Relaxed structures from a DFT study of interstitial W in TiO2 (P42/mnm)

They can include metastable forms and reference structures, such as a clean host or a free molecule. Learned potentials proposed many of the starting structures, and made any amorphous part.

A periodic cell (O52Ti26W, charge +6), relaxed in r2SCAN:
79
Lattice="9.1927 0 -2.9531 0 4.5963 -8.8593 4.5963 9.1927 0" pbc="T T T"
Ti 6.813 7.162 -10.408
O 10.031 8.388 -10.362
Ti 11.447 11.292 -10.4
O 8.184 10.092 -10.33
O 8.138 5.387 -10.203
O 10.174 13.051 -10.166
Ti 6.966 4.657 -8.953
Ti 9.639 4.555 -8.852
O 5.795 6.133 -8.863
O 10.576 6.085 -8.876
O 3.149 7.812 -8.888
O 7.761 7.798 -8.864
Ti 4.516 9.219 -8.87
Ti 9.113 9.231 -8.856
O 10.5 10.628 -8.859
O 12.48 12.252 -8.858
O 7.761 12.364 -8.857
W 4.19 4.638 -8.828
O 1.303 6.057 -8.83
O 5.919 10.606 -8.848
O 5.557 3.868 -7.57
O 8.118 5.377 -7.553
O 0.94 3.712 -7.455
O 3.573 5.499 -7.373
Ti 11.489 6.981 -7.357
Ti 2.163 7.1 -7.433
O 10.078 8.35 -7.399
O 5.471 8.362 -7.382
O 12.826 10.043 -7.351
O 3.624 10.055 -7.377
O 8.226 10.076 -7.37
Ti 11.487 11.316 -7.354
Ti 6.846 7.089 -7.313
Ti 6.788 11.355 -7.293
O 3.174 3.19 -5.933
O 7.725 3.198 -5.94
Ti 9.06 4.606 -5.928
O 5.958 6.045 -5.932
O 10.507 6.054 -5.946
O 3.175 7.82 -5.926
O 7.795 7.81 -5.894
Ti 4.555 9.14 -5.864
Ti 9.191 9.191 -5.941
O 10.502 10.635 -5.902
Ti 4.684 4.61 -5.812
O 5.932 10.617 -5.846
O 9.987 3.755 -4.459
O 3.662 5.504 -4.483
O 8.213 5.524 -4.466
Ti 11.436 6.897 -4.489
Ti 2.388 2.308 -4.401
Ti 6.866 2.27 -4.432
O 5.461 3.722 -4.411
Ti 6.873 6.953 -4.391
O 5.477 8.316 -4.425
O 10.075 8.329 -4.425
O 8.289 10.087 -4.396
O 12.834 10.089 -4.435
O 0.946 3.729 -4.347
O 7.771 3.219 -2.99
Ti 4.425 4.628 -2.966
Ti 9.061 4.713 -2.973
O 5.913 6.032 -2.985
O 10.478 6.035 -2.98
Ti 13.663 9.14 -2.974
Ti 9.214 9.192 -3.026
O 1.367 1.411 -2.947
O 5.955 1.448 -2.92
O 3.165 3.204 -2.91
O 3.184 7.789 -2.943
O 7.781 7.791 -2.905
O 12.318 7.776 -2.92
Ti 4.636 9.22 -2.922
O 3.594 0.884 -1.461
Ti 2.065 2.392 -1.46
O 5.451 3.796 -1.5
O 3.617 5.513 -1.471
Ti 6.73 6.812 -1.53
O 5.445 8.307 -1.432

A periodic cell (O128Ti64W, charge +6), relaxed in r2SCAN:
193
Lattice="-9.1927 -9.1927 0 9.1927 -9.1927 0 0 -9.1927 11.8124" pbc="T T T"
Ti 4.554 -13.756 0.001
Ti 0.489 -9.296 0.005
W -4.926 -9.16 0.01
Ti 0 -4.571 0
O -3.585 -9.957 1.288
O -1.026 -8.428 1.32
O -0.899 -17.487 1.466
Ti -2.304 -16.09 1.462
Ti 2.188 -15.967 1.478
O -3.698 -14.675 1.481
O 0.877 -14.659 1.462
O -5.528 -12.899 1.468
O -0.939 -12.934 1.499
O 3.682 -12.891 1.47
Ti -2.317 -11.68 1.541
Ti 2.348 -11.527 1.491
Ti 6.884 -11.472 1.459
O -8.276 -10.096 1.468
O 5.475 -10.092 1.456
O -5.543 -8.306 1.475
O 3.675 -8.283 1.481
Ti 2.315 -6.837 1.527
O 0.905 -5.473 1.469
O -3.697 -5.444 1.485
O -0.915 -3.705 1.48
Ti -6.968 -11.582 1.571
O 0.947 -10.103 1.57
Ti -2.329 -6.68 1.562
Ti 0.007 -18.385 2.918
O -3.204 -16.986 2.943
O 1.396 -16.971 2.939
O -1.39 -15.194 2.947
O 3.193 -15.18 2.937
Ti -4.63 -13.813 2.945
O 1.386 -12.406 2.95
O 5.972 -12.379 2.946
O -5.948 -10.602 2.909
O -1.436 -10.607 2.926
O 7.79 -10.592 2.942
Ti 4.598 -9.192 2.906
O -3.201 -7.777 2.919
O 1.334 -7.771 2.927
Ti -0.005 -4.583 2.942
Ti 0.002 -13.803 3.026
Ti 4.577 -13.756 3.022
O -7.806 -12.387 2.991
O -3.254 -12.37 2.97
O 3.203 -10.613 2.958
Ti -0.065 -9.21 3.024
O -1.371 -6.005 2.976
O 3.183 -5.998 2.973
Ti -4.524 -9.202 3.088
O 0.915 -19.273 4.414
O -0.905 -17.489 4.418
O 3.715 -17.492 4.404
Ti -2.288 -16.078 4.39
Ti 2.313 -16.079 4.41
O -3.7 -14.684 4.412
O 0.899 -14.69 4.44
O 5.488 -14.686 4.421
O -5.506 -12.888 4.432
O -0.909 -12.891 4.426
O 3.676 -12.891 4.444
O 8.282 -12.895 4.417
Ti 2.258 -11.504 4.409
Ti 6.88 -11.496 4.393
O 0.863 -10.091 4.406
O 5.494 -10.082 4.422
O -0.931 -8.301 4.439
O 3.671 -8.298 4.407
O 0.894 -5.494 4.426
Ti -2.264 -11.495 4.484
Ti -6.838 -11.442 4.478
O -3.68 -10.084 4.451
Ti -2.325 -6.904 4.5
Ti 2.237 -6.933 4.451
Ti -0.007 -18.384 5.84
Ti 4.582 -9.177 5.807
O 1.392 -21.564 5.889
O -1.395 -19.79 5.889
O 3.196 -19.762 5.923
O -3.219 -16.98 5.886
O 1.393 -16.999 5.888
O 5.975 -16.979 5.918
O -5.999 -15.209 5.899
O -1.41 -15.188 5.904
O 3.192 -15.205 5.907
O 7.785 -15.189 5.904
Ti -4.601 -13.807 5.865
Ti 0 -13.789 5.95
Ti 4.583 -13.801 5.943
O -3.204 -12.389 5.905
O 1.391 -12.37 5.914
O 5.989 -12.388 5.9
O -1.398 -10.596 5.914
O 3.193 -10.57 5.885
O 1.395 -7.81 5.919
Ti 0.012 -4.584 5.855
Ti 4.585 -18.361 5.999
Ti -0.007 -9.195 5.961
Ti -2.266 -20.687 7.315
Ti -2.337 -16.113 7.316
Ti 2.35 -11.438 7.332
O -0.906 -22.088 7.378
Ti 2.272 -20.691 7.403
O -3.677 -19.275 7.359
O 0.869 -19.285 7.395
O -5.475 -17.493 7.403
O -0.93 -17.497 7.367
O 3.67 -17.487 7.398
Ti -6.874 -16.078 7.394
Ti 2.236 -16.115 7.353
Ti 6.898 -16.082 7.419
O -8.29 -14.694 7.364
O -3.708 -14.686 7.387
O 0.892 -14.682 7.38
O 5.491 -14.685 7.392
O -5.519 -12.892 7.36
O -0.911 -12.89 7.388
O 3.684 -12.888 7.376
Ti -2.327 -11.488 7.407
O -3.701 -10.079 7.385
O 0.911 -10.084 7.392
O -0.905 -8.299 7.388
Ti -4.532 -18.397 8.722
Ti -0.004 -23.012 8.775
O -3.253 -21.566 8.83
O 3.2 -19.804 8.848
Ti -0.053 -18.412 8.775
O -1.373 -15.189 8.823
O 3.182 -15.19 8.835
Ti -4.633 -13.756 8.786
O 1.387 -12.385 8.818
O 1.385 -21.6 8.854
O -1.43 -19.803 8.879
Ti 4.565 -18.392 8.906
O -7.794 -16.976 8.868
O -3.2 -16.962 8.888
O 1.337 -16.963 8.877
O 5.987 -16.986 8.862
O -6 -15.184 8.871
O 7.802 -15.197 8.86
Ti -0.016 -13.757 8.858
Ti 4.56 -13.818 8.862
O -3.225 -12.377 8.857
O -1.405 -10.593 8.864
O 3.244 -10.6 8.895
Ti -0.008 -9.2 8.886
O 0.944 -19.294 10.244
Ti -2.327 -15.847 10.242
Ti 2.22 -11.582 10.244
O 0.88 -23.856 10.344
O -0.936 -22.13 10.304
O 3.679 -22.082 10.338
Ti -2.317 -20.883 10.257
Ti 2.313 -20.748 10.33
O 5.471 -19.282 10.35
O -5.53 -17.505 10.339
O 3.673 -17.476 10.329
O 8.292 -17.487 10.341
Ti 6.878 -16.103 10.341
Ti -7.015 -15.988 10.326
Ti 2.293 -16.02 10.278
O 0.903 -14.665 10.335
O 5.494 -14.676 10.325
O -3.7 -14.63 10.32
O -0.92 -12.898 10.326
O 3.666 -12.899 10.338
Ti -2.321 -11.478 10.343
O 0.917 -10.099 10.338
O -3.571 -19.148 10.513
O -1.021 -17.607 10.466
O -1.402 -24.375 11.808
Ti -0.048 -22.955 11.808
O -3.229 -21.573 11.807
O 1.354 -21.569 11.808
O 5.976 -21.58 11.809
O -1.268 -19.931 11.809
O -5.995 -19.792 11.809
O 3.125 -19.744 11.81
Ti 4.564 -18.356 11.807
Ti -2.143 -18.316 11.772
O -7.786 -16.984 11.81
O 1.42 -16.954 11.81
O 5.976 -16.979 11.811
O -3.361 -16.875 11.811
O -5.991 -15.19 11.811
O -1.406 -15.194 11.809
O 3.195 -15.187 11.81
Ti 4.559 -13.822 11.808
O 1.387 -12.376 11.808
O -1.4 -10.596 11.807
Ti 0.001 -9.199 11.809

A periodic cell (O52Ti26W, charge +5, atomic moments summing to 0.9 μB), relaxed in r2SCAN:
79
Lattice="9.1927 0 -2.9531 0 4.5963 -8.8593 4.5963 9.1927 0" pbc="T T T"
Ti 6.879 4.575 -10.393
Ti 6.881 7.22 -10.355
O 8.412 5.647 -10.32
O 10.019 8.339 -10.34
O 8.245 10.131 -10.324
Ti 11.394 11.155 -10.313
O 9.869 12.754 -10.295
O 6.026 5.822 -8.984
O 12.236 12.535 -8.979
Ti 0.187 4.614 -8.898
O 10.634 6.012 -8.861
O 3.127 7.862 -8.863
W 4.362 4.613 -8.778
Ti 9.375 4.637 -8.818
O 1.42 6.014 -8.849
O 7.717 7.851 -8.82
Ti 4.556 9.182 -8.826
Ti 9.11 9.236 -8.827
O 10.566 10.538 -8.782
O 5.97 10.577 -8.845
O 7.692 12.461 -8.845
O 5.405 3.706 -7.458
O 8.295 5.514 -7.411
O 3.667 5.569 -7.424
Ti 11.473 6.948 -7.368
Ti 2.203 7.078 -7.374
O 5.436 8.239 -7.402
O 10.024 8.277 -7.384
O 3.699 10.091 -7.357
O 8.263 10.118 -7.366
O 12.896 10.17 -7.408
Ti 11.549 11.542 -7.39
O 5.456 12.864 -7.38
Ti 6.908 6.851 -7.346
Ti 6.814 11.407 -7.309
O 3.136 3.227 -5.917
O 7.718 3.234 -5.882
Ti 9.132 4.652 -5.902
O 5.959 5.959 -5.926
O 10.577 6.027 -5.879
O 3.148 7.843 -5.893
O 7.722 7.795 -5.928
O 12.328 7.852 -5.898
Ti 4.633 9.114 -5.887
Ti 9.217 9.189 -5.933
O 5.971 10.568 -5.879
O 10.576 10.606 -5.939
Ti 4.608 4.501 -5.786
Ti 6.81 6.891 -4.465
O 8.261 10.137 -4.453
O 8.294 0.934 -4.406
Ti 6.855 2.226 -4.446
Ti 2.268 2.319 -4.406
O 5.406 3.644 -4.38
O 0.853 3.685 -4.398
O 10.008 3.715 -4.43
O 3.679 5.513 -4.448
O 8.255 5.55 -4.444
Ti 11.432 6.96 -4.445
O 5.432 8.278 -4.408
O 9.995 8.309 -4.399
O 7.717 3.278 -3.007
Ti 9.089 4.667 -2.978
O 5.944 5.966 -2.97
O 10.554 5.963 -2.999
O 7.674 7.812 -2.95
Ti 8.933 9.17 -3.032
Ti 4.524 9.275 -2.963
O 1.395 1.392 -2.935
O 3.127 3.242 -2.938
Ti 4.428 4.677 -2.905
O 6.061 1.261 -2.832
O 12.235 7.958 -2.833
Ti 2.175 2.42 -1.484
O 5.403 3.723 -1.482
Ti 6.749 6.805 -1.517
O 5.442 8.274 -1.499
O 3.68 0.944 -1.418
O 3.669 5.59 -1.434

A periodic cell (O52Ti26W, charge +6), relaxed in HSE06:
79
Lattice="9.1927 0 -2.9531 0 4.5963 -8.8593 4.5963 9.1927 0" pbc="T T T"
Ti 6.909 4.566 -10.425
Ti 6.837 7.269 -10.357
O 8.394 5.615 -10.312
O 10.03 8.36 -10.335
O 8.229 10.112 -10.324
Ti 11.404 11.08 -10.31
O 9.903 12.791 -10.308
O 6.049 5.818 -9.01
O 12.193 12.507 -9.012
Ti 0.231 4.629 -8.899
O 10.628 6.027 -8.856
O 3.124 7.862 -8.862
W 4.362 4.63 -8.767
Ti 9.41 4.654 -8.816
O 1.416 6.031 -8.848
O 7.708 7.835 -8.832
Ti 4.558 9.181 -8.82
Ti 9.085 9.239 -8.816
O 10.565 10.539 -8.787
O 5.968 10.598 -8.842
O 7.717 12.464 -8.847
O 5.409 3.713 -7.454
O 0.883 3.704 -7.378
O 8.303 5.499 -7.404
O 3.671 5.577 -7.43
Ti 11.49 6.975 -7.368
Ti 2.184 7.111 -7.375
O 5.436 8.253 -7.406
O 10.016 8.294 -7.381
O 3.701 10.07 -7.356
O 8.265 10.11 -7.367
O 12.902 10.158 -7.402
Ti 11.562 11.535 -7.388
Ti 6.922 6.833 -7.339
Ti 6.811 11.41 -7.301
O 3.137 3.212 -5.906
O 7.714 3.213 -5.889
Ti 9.124 4.653 -5.907
O 5.97 5.965 -5.926
O 10.574 6.034 -5.882
O 3.144 7.847 -5.894
O 7.717 7.774 -5.931
O 12.32 7.843 -5.892
Ti 4.659 9.092 -5.88
Ti 9.222 9.186 -5.931
O 5.978 10.582 -5.885
O 10.587 10.611 -5.931
Ti 4.623 4.469 -5.772
Ti 6.876 2.206 -4.462
O 3.684 5.51 -4.453
Ti 6.798 6.879 -4.478
Ti 11.406 6.945 -4.473
O 8.302 0.923 -4.409
Ti 2.276 2.314 -4.4
O 0.844 3.696 -4.406
O 5.408 3.654 -4.384
O 9.998 3.721 -4.425
O 8.252 5.53 -4.44
O 5.43 8.285 -4.409
O 9.986 8.317 -4.403
O 8.263 10.125 -4.44
O 7.706 3.265 -2.995
Ti 9.07 4.67 -2.978
O 5.943 5.982 -2.956
O 10.546 5.969 -2.992
O 7.673 7.798 -2.955
Ti 8.908 9.139 -3.039
Ti 4.53 9.294 -2.958
O 1.396 1.408 -2.933
O 3.122 3.244 -2.937
Ti 4.399 4.711 -2.92
O 6.105 1.262 -2.804
O 12.201 7.944 -2.802
Ti 2.168 2.451 -1.491
O 5.391 3.748 -1.483
Ti 6.742 6.796 -1.514
O 5.441 8.291 -1.485
O 3.677 0.914 -1.421
O 3.661 5.581 -1.439

A periodic cell (O52Ti26W, charge +5, net moment 1 μB), relaxed in HSE06:
79
Lattice="9.1927 0 -2.9531 0 4.5963 -8.8593 4.5963 9.1927 0" pbc="T T T"
Ti 6.827 7.132 -10.4
O 10.025 8.369 -10.356
Ti 11.464 11.287 -10.4
O 8.212 10.098 -10.338
O 8.119 5.382 -10.201
O 10.162 13.005 -10.214
Ti 6.865 4.607 -8.877
Ti 9.553 4.6 -8.869
W 4.251 4.666 -8.854
O 10.587 6.071 -8.869
O 5.799 6.181 -8.863
O 3.141 7.814 -8.883
O 7.757 7.806 -8.865
Ti 4.519 9.216 -8.878
Ti 9.11 9.231 -8.868
O 5.938 10.611 -8.851
O 10.525 10.598 -8.862
O 12.451 12.224 -8.856
O 7.774 12.392 -8.86
O 1.306 6.084 -8.835
O 5.564 3.822 -7.516
O 8.117 5.388 -7.52
O 0.918 3.737 -7.436
O 3.606 5.491 -7.386
Ti 11.499 6.984 -7.37
Ti 2.154 7.083 -7.441
O 10.061 8.343 -7.392
O 5.47 8.37 -7.374
O 3.64 10.049 -7.393
O 8.243 10.084 -7.375
Ti 11.499 11.279 -7.355
Ti 6.843 7.104 -7.311
O 12.845 10.034 -7.348
Ti 6.8 11.393 -7.303
Ti 9.184 9.192 -5.96
O 3.171 3.18 -5.92
O 7.737 3.175 -5.928
Ti 9.044 4.583 -5.947
O 5.958 6.056 -5.932
O 10.524 6.053 -5.944
O 3.174 7.825 -5.917
O 7.779 7.818 -5.894
Ti 4.56 9.137 -5.858
O 5.949 10.627 -5.877
O 10.531 10.613 -5.889
Ti 4.689 4.647 -5.806
O 9.986 3.752 -4.465
O 3.682 5.505 -4.463
O 8.224 5.517 -4.466
Ti 11.427 6.88 -4.521
Ti 2.379 2.328 -4.427
Ti 6.874 2.273 -4.428
O 5.459 3.737 -4.429
O 0.915 3.751 -4.381
Ti 6.879 6.954 -4.366
O 5.469 8.325 -4.419
O 10.06 8.324 -4.423
O 8.286 10.094 -4.401
O 12.837 10.086 -4.417
Ti 9.217 9.212 -3.054
O 7.757 3.22 -2.977
Ti 4.437 4.603 -2.955
Ti 9.069 4.719 -2.979
O 5.938 6.049 -2.961
O 10.503 6.014 -2.978
O 1.356 1.423 -2.946
O 5.954 1.45 -2.933
O 3.154 3.211 -2.933
O 3.164 7.784 -2.945
O 7.766 7.79 -2.924
O 12.327 7.768 -2.933
Ti 13.606 9.131 -2.94
Ti 4.661 9.224 -2.894
O 3.602 0.885 -1.472
Ti 2.047 2.393 -1.461
O 5.456 3.786 -1.502
O 3.635 5.503 -1.476
Ti 6.74 6.838 -1.504
O 5.432 8.319 -1.426

A periodic cell (O52Ti26W, charge +4), relaxed in HSE06:
79
Lattice="9.1927 0 -2.9531 0 4.5963 -8.8593 4.5963 9.1927 0" pbc="T T T"
Ti 6.851 7.111 -10.394
O 10.033 8.358 -10.353
Ti 11.47 11.302 -10.4
O 8.224 10.094 -10.338
O 10.156 12.968 -10.252
O 8.094 5.392 -10.209
Ti 6.772 4.588 -8.869
Ti 9.477 4.594 -8.868
W 4.32 4.732 -8.858
O 10.559 6.059 -8.865
O 5.775 6.225 -8.864
O 3.154 7.797 -8.879
O 7.769 7.801 -8.861
Ti 4.538 9.213 -8.878
Ti 9.122 9.227 -8.872
O 10.534 10.6 -8.864
O 12.454 12.234 -8.86
O 7.753 12.399 -8.86
O 1.311 6.072 -8.839
O 5.952 10.617 -8.849
O 5.558 3.779 -7.474
O 8.091 5.392 -7.507
O 0.898 3.749 -7.428
Ti 2.172 7.048 -7.436
Ti 11.491 6.971 -7.385
O 10.064 8.341 -7.392
O 5.48 8.374 -7.366
O 3.646 10.05 -7.399
O 12.844 10.036 -7.353
O 8.249 10.084 -7.377
Ti 11.499 11.297 -7.357
O 3.612 5.495 -7.341
Ti 6.868 7.093 -7.298
Ti 6.838 11.443 -7.331
Ti 9.179 9.19 -5.955
O 3.182 3.191 -5.914
O 7.741 3.173 -5.923
Ti 9.047 4.581 -5.942
O 10.517 6.046 -5.944
O 5.959 6.054 -5.929
O 3.169 7.82 -5.917
O 7.779 7.815 -5.887
Ti 4.579 9.157 -5.868
O 5.948 10.639 -5.889
O 10.538 10.603 -5.887
Ti 4.663 4.643 -5.818
O 9.992 3.745 -4.465
O 3.679 5.505 -4.459
O 8.225 5.509 -4.456
Ti 11.421 6.887 -4.527
Ti 2.357 2.321 -4.445
Ti 6.851 2.281 -4.426
O 5.463 3.735 -4.421
O 0.898 3.754 -4.391
O 5.47 8.327 -4.421
O 10.06 8.321 -4.429
O 8.282 10.096 -4.411
O 12.836 10.089 -4.42
Ti 6.851 6.919 -4.344
O 1.352 1.427 -2.954
O 7.761 3.216 -2.976
Ti 9.091 4.706 -2.973
O 10.515 6.005 -2.982
O 3.163 7.781 -2.951
Ti 9.193 9.206 -3.041
O 5.956 1.45 -2.93
O 3.148 3.211 -2.942
Ti 4.456 4.604 -2.949
O 5.939 6.053 -2.948
O 7.773 7.793 -2.933
O 12.331 7.767 -2.942
Ti 13.602 9.144 -2.941
Ti 4.649 9.222 -2.902
O 3.603 0.89 -1.519
Ti 2.074 2.379 -1.467
O 5.466 3.79 -1.506
O 3.637 5.497 -1.47
Ti 6.788 6.889 -1.465
O 5.423 8.324 -1.432

A periodic cell (O52Ti26W, charge +3, net moment 1 μB), relaxed in HSE06:
79
Lattice="9.1927 0 -2.9531 0 4.5963 -8.8593 4.5963 9.1927 0" pbc="T T T"
Ti 6.869 6.973 -10.359
O 8.27 10.006 -10.354
O 10.172 12.909 -10.396
O 8.219 5.476 -10.261
O 10.12 8.378 -10.308
Ti 11.518 11.412 -10.303
Ti 4.923 4.493 -8.866
W 2.301 4.597 -8.851
O 10.588 6.046 -8.861
O 1.189 6.253 -8.856
O 3.225 7.78 -8.852
O 7.803 7.795 -8.855
Ti 4.595 9.193 -8.851
O 5.974 10.605 -8.856
O 8.005 12.133 -8.852
O 12.438 12.351 -8.867
Ti 9.237 4.644 -8.804
O 5.994 6.035 -8.846
Ti 9.209 9.148 -8.819
O 10.59 10.625 -8.835
O 1.047 3.802 -7.48
O 3.541 5.383 -7.481
O 8.306 5.49 -7.406
Ti 6.906 6.926 -7.379
O 5.515 8.322 -7.375
O 10.113 8.312 -7.37
O 3.702 10.057 -7.366
Ti 11.568 11.479 -7.385
O 5.58 3.727 -7.317
Ti 11.493 6.875 -7.318
Ti 2.278 7.073 -7.315
O 8.286 10.002 -7.34
O 12.92 10.075 -7.35
Ti 6.927 11.326 -7.34
O 3.209 3.154 -5.913
O 7.803 3.188 -5.888
Ti 4.585 4.567 -5.861
Ti 9.127 4.582 -5.913
O 5.963 6.028 -5.926
O 10.584 6.033 -5.901
O 3.224 7.797 -5.879
O 7.805 7.759 -5.897
Ti 4.629 9.151 -5.908
Ti 9.261 9.213 -5.879
O 5.992 10.587 -5.877
O 10.586 10.604 -5.91
O 10.107 3.787 -4.461
Ti 6.896 6.913 -4.482
O 12.808 10.065 -4.482
Ti 2.301 2.304 -4.424
Ti 6.821 2.31 -4.413
O 0.907 3.721 -4.43
O 5.47 3.716 -4.45
O 3.689 5.485 -4.438
O 8.276 5.479 -4.429
Ti 11.484 6.872 -4.426
O 5.507 8.306 -4.408
O 10.083 8.299 -4.39
O 8.291 10.068 -4.414
O 3.206 3.203 -2.967
O 7.801 3.165 -2.964
Ti 9.188 4.641 -2.98
O 5.971 5.991 -2.968
O 12.395 7.754 -2.952
Ti 9.149 9.146 -2.993
Ti 4.615 9.226 -2.982
Ti 8.871 0.104 -2.935
O 1.389 1.441 -2.931
O 5.953 1.44 -2.93
Ti 4.563 4.64 -2.937
O 10.587 5.995 -2.944
O 7.803 7.747 -2.939
O 3.232 7.762 -2.919
Ti 2.27 2.462 -1.508
O 5.494 3.735 -1.478
O 3.682 5.468 -1.469
Ti 6.92 6.713 -1.537
O 3.553 0.793 -1.366
O 5.659 8.408 -1.366

A periodic cell (O52Ti26W, charge +2), relaxed in HSE06:
79
Lattice="9.1927 0 -2.9531 0 4.5963 -8.8593 4.5963 9.1927 0" pbc="T T T"
Ti 6.858 6.976 -10.36
O 10.196 12.887 -10.408
O 8.202 5.453 -10.254
O 10.102 8.401 -10.294
O 8.261 10.044 -10.342
Ti 11.529 11.38 -10.301
Ti 4.989 4.463 -8.868
W 2.334 4.762 -8.851
O 1.041 6.319 -8.855
O 3.203 7.78 -8.853
O 7.801 7.795 -8.856
Ti 4.554 9.142 -8.857
Ti 9.212 9.143 -8.853
O 5.971 10.62 -8.852
O 7.976 12.219 -8.853
O 12.446 12.34 -8.867
Ti 9.234 4.673 -8.781
O 5.998 6.019 -8.846
O 10.575 6.033 -8.828
O 10.599 10.633 -8.83
O 1.075 3.864 -7.523
O 3.629 5.379 -7.459
O 8.301 5.491 -7.406
Ti 2.24 6.915 -7.395
Ti 6.937 6.932 -7.354
O 5.513 8.31 -7.383
O 10.111 8.321 -7.37
O 3.702 10.041 -7.368
Ti 11.601 11.483 -7.386
O 5.611 3.709 -7.31
O 8.278 10.038 -7.348
O 12.924 10.061 -7.347
Ti 6.892 11.341 -7.341
O 3.209 3.174 -5.914
O 7.82 3.177 -5.883
Ti 4.593 4.57 -5.86
Ti 9.162 4.565 -5.867
O 5.974 6.027 -5.92
O 10.591 6.036 -5.906
O 3.234 7.787 -5.863
O 7.797 7.765 -5.898
Ti 4.61 9.099 -5.91
Ti 9.24 9.252 -5.906
O 5.983 10.609 -5.902
O 10.582 10.607 -5.908
O 10.096 3.808 -4.461
Ti 6.895 6.87 -4.452
Ti 11.449 6.856 -4.472
O 12.793 10.042 -4.486
Ti 2.315 2.335 -4.424
Ti 6.82 2.308 -4.409
O 0.901 3.721 -4.427
O 5.489 3.723 -4.443
O 3.7 5.486 -4.44
O 8.266 5.488 -4.418
Ti 2.337 6.946 -4.414
O 5.511 8.305 -4.405
O 10.09 8.3 -4.406
O 8.293 10.068 -4.421
O 1.38 1.428 -2.965
O 3.213 3.196 -2.992
O 7.791 3.166 -2.953
Ti 9.222 4.621 -2.955
Ti 9.147 9.116 -3.007
Ti 4.645 9.235 -2.986
Ti 8.819 0.074 -2.932
O 5.968 1.432 -2.935
Ti 4.503 4.6 -2.941
O 5.968 6.015 -2.947
O 10.587 5.993 -2.943
O 12.409 7.743 -2.948
O 3.24 7.754 -2.915
O 7.801 7.764 -2.937
Ti 2.239 2.323 -1.451
O 5.488 3.724 -1.474
O 3.677 5.459 -1.467
Ti 6.896 6.733 -1.507
O 3.631 0.785 -1.384
O 5.672 8.466 -1.329

A periodic cell (O52Ti26W, charge +1, net moment 1 μB), relaxed in HSE06:
79
Lattice="9.1927 0 -2.9531 0 4.5963 -8.8593 4.5963 9.1927 0" pbc="T T T"
O 10.193 12.884 -10.399
Ti 6.86 6.986 -10.348
O 10.093 8.387 -10.293
O 8.264 10.051 -10.34
Ti 11.524 11.38 -10.321
O 8.191 5.456 -10.25
Ti 4.973 4.482 -8.865
W 2.325 4.775 -8.853
O 1 6.301 -8.855
O 3.201 7.828 -8.853
O 7.8 7.802 -8.855
Ti 4.549 9.155 -8.856
Ti 9.212 9.165 -8.866
O 7.975 12.233 -8.852
O 12.44 12.34 -8.865
Ti 9.227 4.651 -8.797
O 6.01 6.026 -8.845
O 10.576 6.016 -8.822
O 5.976 10.631 -8.849
O 10.595 10.626 -8.832
O 1.021 3.854 -7.501
O 3.672 5.381 -7.443
O 8.298 5.493 -7.404
Ti 2.26 6.876 -7.43
O 5.515 8.313 -7.38
O 10.11 8.318 -7.373
O 3.708 10.053 -7.36
O 12.921 10.063 -7.35
Ti 11.608 11.473 -7.386
O 5.611 3.708 -7.317
Ti 6.949 6.922 -7.348
O 8.277 10.046 -7.346
Ti 6.901 11.376 -7.327
O 3.203 3.182 -5.915
O 7.816 3.176 -5.885
Ti 4.603 4.598 -5.88
Ti 9.182 4.574 -5.866
O 5.983 6.026 -5.915
O 10.585 6.023 -5.907
O 3.242 7.781 -5.86
O 7.804 7.771 -5.897
Ti 4.627 9.099 -5.907
Ti 9.232 9.239 -5.912
O 5.992 10.605 -5.902
O 10.579 10.605 -5.91
O 10.087 3.791 -4.458
Ti 2.326 6.944 -4.456
Ti 11.444 6.871 -4.487
O 12.781 10.039 -4.492
Ti 2.309 2.328 -4.401
Ti 6.812 2.322 -4.423
O 0.897 3.711 -4.425
O 5.489 3.717 -4.442
O 3.706 5.487 -4.435
O 8.27 5.489 -4.419
Ti 6.916 6.873 -4.42
O 5.512 8.3 -4.407
O 10.089 8.294 -4.411
O 8.3 10.074 -4.423
O 1.383 1.413 -2.973
O 3.222 3.191 -2.989
O 7.789 3.17 -2.954
O 12.386 7.737 -2.951
Ti 4.636 9.218 -2.968
Ti 9.16 9.152 -2.993
Ti 8.818 0.074 -2.933
O 5.97 1.429 -2.936
Ti 4.493 4.591 -2.944
Ti 9.233 4.591 -2.95
O 5.982 6.015 -2.945
O 10.588 5.98 -2.945
O 3.232 7.755 -2.923
O 7.801 7.772 -2.937
O 5.493 3.726 -1.472
O 3.685 5.469 -1.477
Ti 6.889 6.751 -1.491
O 3.675 0.786 -1.402
Ti 2.258 2.278 -1.418
O 5.623 8.452 -1.345
